Relaxed structures: TiPt2S2Se4

Biaxial strain was applied to TiPt2S2Se4 in the (0001) plane. Positive strain is tensile. The atoms and the rest of the lattice relaxed, so that the only stress is the imposed one.

TiPt2S2Se4 (P3m1), relaxed in rVV10 (our DFT code):
{"group": "P3m1", "cell": {"a": 3.694, "c": 16.314}, "sites": [["Pt", "1a", 0, 0, 0.3448], ["Pt", "1a", 0, 0, 0.6579], ["S", "1b", "1/3", "2/3", 0.42], ["S", "1c", "2/3", "1/3", 0.9162], ["Se", "1b", "1/3", "2/3", 0.0895], ["Se", "1b", "1/3", "2/3", 0.7432], ["Se", "1c", "2/3", "1/3", 0.2608], ["Se", "1c", "2/3", "1/3", 0.5737], ["Ti", "1a", 0, 0, 0.9939]]}

TiPt2S2Se4 (P3m1), relaxed in LDA (SIESTA):
{"group": "P3m1", "cell": {"a": 3.589, "c": 15.443}, "sites": [["Pt", "1a", 0, 0, 0.3475], ["Pt", "1a", 0, 0, 0.6555], ["S", "1b", "1/3", "2/3", 0.424], ["S", "1c", "2/3", "1/3", 0.9128], ["Se", "1b", "1/3", "2/3", 0.0941], ["Se", "1b", "1/3", "2/3", 0.7452], ["Se", "1c", "2/3", "1/3", 0.2583], ["Se", "1c", "2/3", "1/3", 0.5675], ["Ti", "1a", 0, 0, 0.995]]}

TiPt2S2Se4 (P3m1), -0.5% biaxial strain in the (0001) plane, relaxed in r2SCAN+D3(BJ) (our DFT code):
{"group": "P3m1", "cell": {"a": 3.601, "c": 16.554}, "sites": [["Pt", "1a", 0, 0, 0.3455], ["Pt", "1a", 0, 0, 0.6582], ["S", "1b", "1/3", "2/3", 0.4187], ["S", "1c", "2/3", "1/3", 0.9162], ["Se", "1b", "1/3", "2/3", 0.0865], ["Se", "1b", "1/3", "2/3", 0.7412], ["Se", "1c", "2/3", "1/3", 0.2637], ["Se", "1c", "2/3", "1/3", 0.5764], ["Ti", "1a", 0, 0, 0.9936]]}

TiPt2S2Se4 (P3m1), -0.5% biaxial strain in the (0001) plane, relaxed in rVV10 (our DFT code):
{"group": "P3m1", "cell": {"a": 3.675, "c": 16.421}, "sites": [["Pt", "1a", 0, 0, 0.3447], ["Pt", "1a", 0, 0, 0.6581], ["S", "1b", "1/3", "2/3", 0.4199], ["S", "1c", "2/3", "1/3", 0.9161], ["Se", "1b", "1/3", "2/3", 0.0891], ["Se", "1b", "1/3", "2/3", 0.7436], ["Se", "1c", "2/3", "1/3", 0.2606], ["Se", "1c", "2/3", "1/3", 0.5739], ["Ti", "1a", 0, 0, 0.9938]]}

TiPt2S2Se4 (P3m1), -0.5% biaxial strain in the (0001) plane, relaxed in r2SCAN+D3(BJ)-ATM (our DFT code):
{"group": "P3m1", "cell": {"a": 3.602, "c": 16.849}, "sites": [["Pt", "1a", 0, 0, 0.3447], ["Pt", "1a", 0, 0, 0.6593], ["S", "1b", "1/3", "2/3", 0.4169], ["S", "1c", "2/3", "1/3", 0.9173], ["Se", "1b", "1/3", "2/3", 0.0847], ["Se", "1b", "1/3", "2/3", 0.7409], ["Se", "1c", "2/3", "1/3", 0.2644], ["Se", "1c", "2/3", "1/3", 0.5786], ["Ti", "1a", 0, 0, 0.9933]]}

TiPt2S2Se4 (P3m1), -0.5% biaxial strain in the (0001) plane, relaxed in HSE06+D3(BJ) (our DFT code):
{"group": "P3m1", "cell": {"a": 3.569, "c": 15.609}, "sites": [["Pt", "1a", 0, 0, 0.3478], ["Pt", "1a", 0, 0, 0.655], ["S", "1b", "1/3", "2/3", 0.4243], ["S", "1c", "2/3", "1/3", 0.9126], ["Se", "1b", "1/3", "2/3", 0.0922], ["Se", "1b", "1/3", "2/3", 0.7421], ["Se", "1c", "2/3", "1/3", 0.262], ["Se", "1c", "2/3", "1/3", 0.5695], ["Ti", "1a", 0, 0, 0.9946]]}

TiPt2S2Se4 (P3m1), -0.5% biaxial strain in the (0001) plane, relaxed in LDA (SIESTA):
{"group": "P3m1", "cell": {"a": 3.571, "c": 15.542}, "sites": [["Pt", "1a", 0, 0, 0.3475], ["Pt", "1a", 0, 0, 0.6559], ["S", "1b", "1/3", "2/3", 0.4241], ["S", "1c", "2/3", "1/3", 0.9125], ["Se", "1b", "1/3", "2/3", 0.0936], ["Se", "1b", "1/3", "2/3", 0.7457], ["Se", "1c", "2/3", "1/3", 0.2582], ["Se", "1c", "2/3", "1/3", 0.5677], ["Ti", "1a", 0, 0, 0.9947]]}

TiPt2S2Se4 (P3m1), -1% biaxial strain in the (0001) plane, relaxed in r2SCAN+D3(BJ) (our DFT code):
{"group": "P3m1", "cell": {"a": 3.583, "c": 16.692}, "sites": [["Pt", "1a", 0, 0, 0.3451], ["Pt", "1a", 0, 0, 0.6589], ["S", "1b", "1/3", "2/3", 0.4183], ["S", "1c", "2/3", "1/3", 0.9162], ["Se", "1b", "1/3", "2/3", 0.0859], ["Se", "1b", "1/3", "2/3", 0.7419], ["Se", "1c", "2/3", "1/3", 0.2633], ["Se", "1c", "2/3", "1/3", 0.5771], ["Ti", "1a", 0, 0, 0.9934]]}

TiPt2S2Se4 (P3m1), -1% biaxial strain in the (0001) plane, relaxed in rVV10 (our DFT code):
{"group": "P3m1", "cell": {"a": 3.657, "c": 16.534}, "sites": [["Pt", "1a", 0, 0, 0.3446], ["Pt", "1a", 0, 0, 0.6585], ["S", "1b", "1/3", "2/3", 0.4199], ["S", "1c", "2/3", "1/3", 0.9159], ["Se", "1b", "1/3", "2/3", 0.0887], ["Se", "1b", "1/3", "2/3", 0.744], ["Se", "1c", "2/3", "1/3", 0.2604], ["Se", "1c", "2/3", "1/3", 0.5742], ["Ti", "1a", 0, 0, 0.9937]]}

TiPt2S2Se4 (P3m1), -1% biaxial strain in the (0001) plane, relaxed in r2SCAN+D3(BJ)-ATM (our DFT code):
{"group": "P3m1", "cell": {"a": 3.584, "c": 16.996}, "sites": [["Pt", "1a", 0, 0, 0.3441], ["Pt", "1a", 0, 0, 0.6602], ["S", "1b", "1/3", "2/3", 0.4162], ["S", "1c", "2/3", "1/3", 0.9173], ["Se", "1b", "1/3", "2/3", 0.0841], ["Se", "1b", "1/3", "2/3", 0.7417], ["Se", "1c", "2/3", "1/3", 0.2638], ["Se", "1c", "2/3", "1/3", 0.5795], ["Ti", "1a", 0, 0, 0.993]]}

TiPt2S2Se4 (P3m1), -1% biaxial strain in the (0001) plane, relaxed in HSE06+D3(BJ) (our DFT code):
{"group": "P3m1", "cell": {"a": 3.551, "c": 15.709}, "sites": [["Pt", "1a", 0, 0, 0.3476], ["Pt", "1a", 0, 0, 0.6553], ["S", "1b", "1/3", "2/3", 0.4242], ["S", "1c", "2/3", "1/3", 0.9125], ["Se", "1b", "1/3", "2/3", 0.0919], ["Se", "1b", "1/3", "2/3", 0.7426], ["Se", "1c", "2/3", "1/3", 0.2616], ["Se", "1c", "2/3", "1/3", 0.5697], ["Ti", "1a", 0, 0, 0.9945]]}

TiPt2S2Se4 (P3m1), -1% biaxial strain in the (0001) plane, relaxed in LDA (SIESTA):
{"group": "P3m1", "cell": {"a": 3.553, "c": 15.638}, "sites": [["Pt", "1a", 0, 0, 0.3475], ["Pt", "1a", 0, 0, 0.6562], ["S", "1b", "1/3", "2/3", 0.4242], ["S", "1c", "2/3", "1/3", 0.9123], ["Se", "1b", "1/3", "2/3", 0.0933], ["Se", "1b", "1/3", "2/3", 0.7462], ["Se", "1c", "2/3", "1/3", 0.2579], ["Se", "1c", "2/3", "1/3", 0.5678], ["Ti", "1a", 0, 0, 0.9946]]}

TiPt2S2Se4 (P3m1), -1.5% biaxial strain in the (0001) plane, relaxed in r2SCAN+D3(BJ) (our DFT code):
{"group": "P3m1", "cell": {"a": 3.565, "c": 16.833}, "sites": [["Pt", "1a", 0, 0, 0.3446], ["Pt", "1a", 0, 0, 0.6598], ["S", "1b", "1/3", "2/3", 0.4178], ["S", "1c", "2/3", "1/3", 0.9161], ["Se", "1b", "1/3", "2/3", 0.0853], ["Se", "1b", "1/3", "2/3", 0.7426], ["Se", "1c", "2/3", "1/3", 0.2629], ["Se", "1c", "2/3", "1/3", 0.5779], ["Ti", "1a", 0, 0, 0.9931]]}

TiPt2S2Se4 (P3m1), -1.5% biaxial strain in the (0001) plane, relaxed in rVV10 (our DFT code):
{"group": "P3m1", "cell": {"a": 3.638, "c": 16.653}, "sites": [["Pt", "1a", 0, 0, 0.3446], ["Pt", "1a", 0, 0, 0.6588], ["S", "1b", "1/3", "2/3", 0.4198], ["S", "1c", "2/3", "1/3", 0.9158], ["Se", "1b", "1/3", "2/3", 0.0883], ["Se", "1b", "1/3", "2/3", 0.7444], ["Se", "1c", "2/3", "1/3", 0.2603], ["Se", "1c", "2/3", "1/3", 0.5745], ["Ti", "1a", 0, 0, 0.9935]]}

TiPt2S2Se4 (P3m1), -1.5% biaxial strain in the (0001) plane, relaxed in r2SCAN+D3(BJ)-ATM (our DFT code):
{"group": "P3m1", "cell": {"a": 3.566, "c": 17.143}, "sites": [["Pt", "1a", 0, 0, 0.3436], ["Pt", "1a", 0, 0, 0.6611], ["S", "1b", "1/3", "2/3", 0.4156], ["S", "1c", "2/3", "1/3", 0.9172], ["Se", "1b", "1/3", "2/3", 0.0835], ["Se", "1b", "1/3", "2/3", 0.7425], ["Se", "1c", "2/3", "1/3", 0.2633], ["Se", "1c", "2/3", "1/3", 0.5804], ["Ti", "1a", 0, 0, 0.9928]]}

TiPt2S2Se4 (P3m1), -1.5% biaxial strain in the (0001) plane, relaxed in HSE06+D3(BJ) (our DFT code):
{"group": "P3m1", "cell": {"a": 3.533, "c": 15.812}, "sites": [["Pt", "1a", 0, 0, 0.3473], ["Pt", "1a", 0, 0, 0.6558], ["S", "1b", "1/3", "2/3", 0.4241], ["S", "1c", "2/3", "1/3", 0.9124], ["Se", "1b", "1/3", "2/3", 0.0915], ["Se", "1b", "1/3", "2/3", 0.7432], ["Se", "1c", "2/3", "1/3", 0.2612], ["Se", "1c", "2/3", "1/3", 0.57], ["Ti", "1a", 0, 0, 0.9944]]}

TiPt2S2Se4 (P3m1), -1.5% biaxial strain in the (0001) plane, relaxed in LDA (SIESTA):
{"group": "P3m1", "cell": {"a": 3.535, "c": 15.736}, "sites": [["Pt", "1a", 0, 0, 0.3475], ["Pt", "1a", 0, 0, 0.6565], ["S", "1b", "1/3", "2/3", 0.4243], ["S", "1c", "2/3", "1/3", 0.912], ["Se", "1b", "1/3", "2/3", 0.0929], ["Se", "1b", "1/3", "2/3", 0.7467], ["Se", "1c", "2/3", "1/3", 0.2577], ["Se", "1c", "2/3", "1/3", 0.568], ["Ti", "1a", 0, 0, 0.9945]]}

TiPt2S2Se4 (P3m1), -1.5% biaxial strain in the (0001) plane, other dimensions held, relaxed in r2SCAN+D3(BJ) (our DFT code):
{"group": "P3m1", "cell": {"a": 3.565, "c": 16.423}, "sites": [["Pt", "1a", 0, 0, 0.3453], ["Pt", "1a", 0, 0, 0.6585], ["S", "1b", "1/3", "2/3", 0.42], ["S", "1c", "2/3", "1/3", 0.9147], ["Se", "1b", "1/3", "2/3", 0.0878], ["Se", "1b", "1/3", "2/3", 0.7433], ["Se", "1c", "2/3", "1/3", 0.2617], ["Se", "1c", "2/3", "1/3", 0.5751], ["Ti", "1a", 0, 0, 0.9937]]}

TiPt2S2Se4 (P3m1), -1.5% biaxial strain in the (0001) plane, other dimensions held, relaxed in rVV10 (our DFT code):
{"group": "P3m1", "cell": {"a": 3.638, "c": 16.31}, "sites": [["Pt", "1a", 0, 0, 0.3445], ["Pt", "1a", 0, 0, 0.6587], ["S", "1b", "1/3", "2/3", 0.421], ["S", "1c", "2/3", "1/3", 0.9145], ["Se", "1b", "1/3", "2/3", 0.0901], ["Se", "1b", "1/3", "2/3", 0.7458], ["Se", "1c", "2/3", "1/3", 0.2587], ["Se", "1c", "2/3", "1/3", 0.573], ["Ti", "1a", 0, 0, 0.9938]]}

TiPt2S2Se4 (P3m1), -1.5% biaxial strain in the (0001) plane, other dimensions held, relaxed in r2SCAN+D3(BJ)-ATM (our DFT code):
{"group": "P3m1", "cell": {"a": 3.566, "c": 16.7}, "sites": [["Pt", "1a", 0, 0, 0.3444], ["Pt", "1a", 0, 0, 0.6596], ["S", "1b", "1/3", "2/3", 0.418], ["S", "1c", "2/3", "1/3", 0.9159], ["Se", "1b", "1/3", "2/3", 0.0863], ["Se", "1b", "1/3", "2/3", 0.743], ["Se", "1c", "2/3", "1/3", 0.2621], ["Se", "1c", "2/3", "1/3", 0.5772], ["Ti", "1a", 0, 0, 0.9936]]}

TiPt2S2Se4 (P3m1), -1.5% biaxial strain in the (0001) plane, other dimensions held, relaxed in HSE06+D3(BJ) (our DFT code):
{"group": "P3m1", "cell": {"a": 3.533, "c": 15.515}, "sites": [["Pt", "1a", 0, 0, 0.3475], ["Pt", "1a", 0, 0, 0.6555], ["S", "1b", "1/3", "2/3", 0.4254], ["S", "1c", "2/3", "1/3", 0.911], ["Se", "1b", "1/3", "2/3", 0.0931], ["Se", "1b", "1/3", "2/3", 0.7443], ["Se", "1c", "2/3", "1/3", 0.26], ["Se", "1c", "2/3", "1/3", 0.5685], ["Ti", "1a", 0, 0, 0.9946]]}

TiPt2S2Se4 (P3m1), -1.5% biaxial strain in the (0001) plane, other dimensions held, relaxed in LDA (SIESTA):
{"group": "P3m1", "cell": {"a": 3.535, "c": 15.445}, "sites": [["Pt", "1a", 0, 0, 0.3472], ["Pt", "1a", 0, 0, 0.6566], ["S", "1b", "1/3", "2/3", 0.4252], ["S", "1c", "2/3", "1/3", 0.9107], ["Se", "1b", "1/3", "2/3", 0.0945], ["Se", "1b", "1/3", "2/3", 0.7481], ["Se", "1c", "2/3", "1/3", 0.2562], ["Se", "1c", "2/3", "1/3", 0.5668], ["Ti", "1a", 0, 0, 0.9946]]}
